Computed properties of Li2CaMgF6 (R3)

This crystal was modelled from Li2CaMgCl6 (R3) by replacing Cl by F.

The geometry is from PBEsol (VASP, 520 eV cutoff) under symmetry constraints. Single-point runs followed with the hybrid DD-RSH-CAM (VASP). Values from the hybrid HSE06 (VASP) and the machine-learned potential SevenNet-l3i5 follow a separate relaxation.

Computing times, on virtual CPUs of a shared Intel Xeon server
Method | k-points | One run
PBEsol (VASP) | 6×6×6 | 2.1 min on 1 CPU
DD-RSH-CAM (VASP) | 3×3×3 | 4.6 min on 2 CPUs
HSE06 (VASP) | 3×3×3 | 2.3 min on 6 CPUs
SevenNet-l3i5 | n/a | 1.1 s on 1 CPU
One run is the wall time to compute the 10-atom cell from scratch, at fixed geometry with those k-points, plus any analysis of its bands, orbitals and charges, which differs between methods. One run of DD-RSH-CAM (VASP) leaves out the run for its permittivity. Semilocal runs correct the energies, forces and stresses of HSE06 (VASP) for a coarse k-mesh, and a single run's time leaves them out.

DD-RSH-CAM is a range-separated dielectric-dependent hybrid on PBE, with full exact exchange at short range and a share 1/ε∞ at long range. Its range is here the published mean, and isn't fitted. By the cell's electronic permittivity in PBEsol, 1/ε∞ is 47.6%. The HSE06 k-mesh is coarse, which can put its gap about 0.05 eV off.

The crystal is trigonal (R3). Its primitive cell in POSCAR format:
Li2CaMgF6
1.0
2.6035 1.5031 4.7169
-2.6035 1.5031 4.7169
0 -3.0063 4.7169
Li Mg F Ca
2 1 6 1
Direct
0.0056 0.0056 0.0056
0.5124 0.5124 0.5124
0.3031 0.3031 0.3031
0.5781 0.9055 0.2255
0.9055 0.2255 0.5781
0.2255 0.5781 0.9055
0.126 0.7053 0.3569
0.7053 0.3569 0.126
0.3569 0.126 0.7053
0.7936 0.7936 0.7936

Li has 6 F at 1.90 to 2.24 Å; Ca has 6 F at 2.20 to 2.29 Å; Mg has 6 F at 1.99 to 2.01 Å.

Property | PBEsol | HSE06 | SevenNet-l3i5 | DD-RSH-CAM
Band gap (eV) | 7.42 | 9.70 | n/a | 14.14
Formation energy (eV/atom) | −3.403 | −3.526 | −3.418 | n/a
Volume per atom (Å³) | 11.08 | 11.30 | 11.65 | n/a
Bulk modulus (GPa) | 56 | n/a | 51 | n/a
Harmonic-mean electron mass (m_e) | n/a | 0.613 | n/a | n/a
Shear modulus (GPa) | 33 | n/a | 31 | n/a

In PBEsol the gap is direct; the valence edge is mainly F p.

At 0 K, PBEsol finds no imaginary vibration at the zone centre.